Relaxed structures: Ga4AlSb5

Films of Ga4AlSb5 with (100) faces were cut to different thicknesses. Each has the bulk's composition, and bare surfaces. Indices refer to the conventional cell of the ordered crystal (I-4). On the cubic axes of the simpler crystal in which Al and Ga aren't told apart, (100) is of the type {310}. The in-plane lattice was held at the bulk's, and all atoms relaxed.

Ga4AlSb5 (I-4), relaxed in PBEsol:
{"group": "I-4", "cell": {"a": 9.677, "c": 6.12}, "sites": [["Al", "2d", 0, 0.5, 0.75], ["Ga", "8g", 0.1, 0.8006, 0.2502], ["Sb", "2a", 0, 0, 0], ["Sb", "8g", 0.1005, 0.2992, 0.4982]]}

The (100) surface of Ga4AlSb5 (I-4), 4.8 Å film, relaxed in PBEsol:
10
Lattice="6.1195 0 0 0 9.6772 0 0 0 16.8869" pbc="T T F"
Sb 2.249 9.148 6.403
Sb 6.067 1.462 7.086
Ga 5.783 4.241 7.253
Ga 1.528 7.057 7.904
Al 4.062 0 8.443
Sb 2.929 4.839 8.443
Ga 1.528 2.621 8.983
Ga 5.783 5.436 9.634
Sb 6.067 8.215 9.8
Sb 2.249 0.529 10.484

The (100) surface of Ga4AlSb5 (I-4), 9.7 Å film, relaxed in PBEsol:
20
Lattice="6.1195 0 0 0 9.6772 0 0 0 21.7254" pbc="T T F"
Sb 2.34 9.259 6.628
Sb 0.293 1.562 7.203
Ga 5.96 4.736 7.965
Ga 1.737 7.156 8.08
Sb 3.017 4.806 8.237
Al 4.401 0.115 8.34
Ga 1.443 2.796 9.286
Sb 5.668 7.707 9.478
Sb 3.011 1.015 10.467
Ga 4.258 5.661 10.48
Ga 1.198 8.855 11.246
Sb 6.071 3.823 11.258
Sb 2.609 6.809 12.247
Ga 4.502 2.043 12.44
Al 1.341 4.724 13.385
Sb 6.077 0.033 13.488
Ga 4.796 7.359 13.646
Ga 2.901 0.102 13.76
Sb 3.353 3.276 14.522
Sb 5.4 5.257 15.098

The (100) surface of Ga4AlSb5 (I-4), 14.5 Å film, relaxed in PBEsol:
30
Lattice="6.1195 0 0 0 9.6772 0 0 0 26.564" pbc="T T F"
Sb 2.423 9.283 6.593
Sb 0.358 1.564 7.267
Ga 5.995 4.528 7.652
Ga 1.795 7.143 7.998
Sb 3.023 4.773 8.213
Al 4.465 0.087 8.347
Ga 1.463 2.832 9.393
Sb 5.805 7.71 9.476
Sb 3.047 0.992 10.434
Ga 4.345 5.679 10.363
Sb 5.994 3.829 11.317
Ga 1.412 8.736 11.273
Sb 2.905 6.768 12.279
Ga 4.502 1.932 12.409
Sb 6.074 0 13.282
Al 1.369 4.839 13.282
Ga 4.502 7.745 14.155
Sb 2.905 2.909 14.285
Sb 5.994 5.849 15.247
Ga 1.412 0.941 15.291
Sb 3.047 8.686 16.13
Ga 4.345 3.998 16.201
Sb 5.805 1.968 17.088
Ga 1.463 6.845 17.171
Al 4.465 9.59 18.217
Sb 3.023 4.904 18.351
Ga 1.795 2.534 18.566
Ga 5.995 5.149 18.912
Sb 0.358 8.113 19.297
Sb 2.423 0.394 19.971

The (100) surface of Ga4AlSb5 (I-4), 19.4 Å film, relaxed in PBEsol:
40
Lattice="6.1195 0 0 0 9.6772 0 0 0 31.4026" pbc="T T F"
Sb 2.447 9.275 6.578
Sb 0.376 1.554 7.255
Ga 6.026 4.524 7.618
Ga 1.83 7.136 7.987
Sb 3.07 4.778 8.236
Al 4.484 0.074 8.343
Ga 1.489 2.833 9.37
Sb 5.839 7.698 9.462
Sb 3.051 0.981 10.419
Ga 4.391 5.683 10.391
Sb 6.042 3.816 11.312
Ga 1.417 8.725 11.281
Sb 2.941 6.786 12.298
Ga 4.527 1.923 12.37
Al 1.427 4.835 13.269
Sb 6.058 9.66 13.281
Ga 4.495 7.738 14.235
Sb 2.985 2.913 14.272
Ga 1.457 0.963 15.202
Sb 6.021 5.808 15.224
Ga 4.517 3.876 16.201
Sb 2.962 8.708 16.179
Sb 6.045 1.926 17.131
Ga 1.436 6.777 17.168
Al 4.486 0.004 18.133
Sb 2.998 4.856 18.122
Ga 1.468 2.915 19.032
Sb 6 7.73 19.105
Sb 2.982 1.023 20.091
Ga 4.477 5.791 20.122
Sb 6.11 3.857 20.983
Ga 1.331 8.833 21.011
Sb 2.779 6.817 21.941
Ga 4.549 2.006 22.033
Al 1.424 4.765 23.059
Sb 0.011 0.061 23.166
Ga 4.889 7.38 23.415
Ga 2.967 0.315 23.784
Sb 3.436 3.285 24.148
Sb 5.507 5.241 24.824
